Hexagonal MoZr3Nb2N6 from first principles

This crystal was built from HfZr3Nb2N6 (P-6m2; itself made from NbN by substitution) by replacing Hf by Mo.

We optimised the atoms and lattice with plane-wave r2SCAN in our DFT code, keeping the symmetry. For comparison we relaxed it with the hybrid HSE06 (our DFT code) and PBEsol (our DFT code).

Computing times, on virtual CPUs of a shared AMD EPYC server
Method | k-points | One run
r2SCAN (our DFT code) | 12×12×2 | 62 s on 1 CPU
PBEsol (our DFT code) | 12×12×2 | 41 s on 1 CPU
SCAN+rVV10 (VASP) | 12×12×2 | not given
r2SCAN+SOC (our DFT code) | 12×12×2 | 1.7 min on 2 CPUs
HSE06 (our DFT code) | 11×11×2 | 67 s on 4 CPUs
One run is the wall time to compute the 12-atom cell from scratch, at fixed geometry with those k-points, plus any analysis of its bands, orbitals and charges, which differs between methods.

The resistivity is only the part that phonons cause in a perfect, ordered crystal, by the Boltzmann equation with harmonic phonons and no thermal expansion. In tests, half of 74 compounds measured 1.1 to 2 times r2SCAN's value, or 1.2 to 2.1 times PBEsol's, in part from their defects. A quarter measured more, carbides often several times as much, and a few about a third less than was computed. The mean over directions is the inverse of the mean conductivity, and is near a polycrystal's value. HSE06 tends to make a metal's bands too wide and its moments too large, so a GGA is often nearer to measurement. The density of states is a broadened average over interpolated bands, and can be 20% or more from the value at the Fermi level itself.

Hexagonal, P-6m2 (No. 187), with a = 3.041 Å, c = 16.742 Å
N 2i (2/3, 1/3, 0.0769), 2i (2/3, 1/3, 0.4131), 2i (2/3, 1/3, 0.2533)
Zr 2h (1/3, 2/3, 0.1669), 1d (1/3, 2/3, 1/2)
Nb 2g (0, 0, 0.3332)
Mo 1a (0, 0, 0)

At 0 K, r2SCAN finds no imaginary vibration in a supercell of 600 atoms.

Property | r2SCAN | HSE06 | PBEsol
Formation energy (eV/atom) | −1.374 | −1.279 | −1.397
Volume per atom (Å³) | 11.17 | 10.97 | 10.93
Resistivity from phonons at 300 K (mean over directions), in μΩ cm | 74.8 | n/a | 58.3
Bulk modulus (GPa) | n/a | n/a | 301
Density of states within 0.4 eV of E_F (states/eV per atom) | 0.43 | 0.33 | 0.44
Shear modulus (GPa) | n/a | n/a | 160

It has no band gap in r2SCAN. It has none in HSE06 either.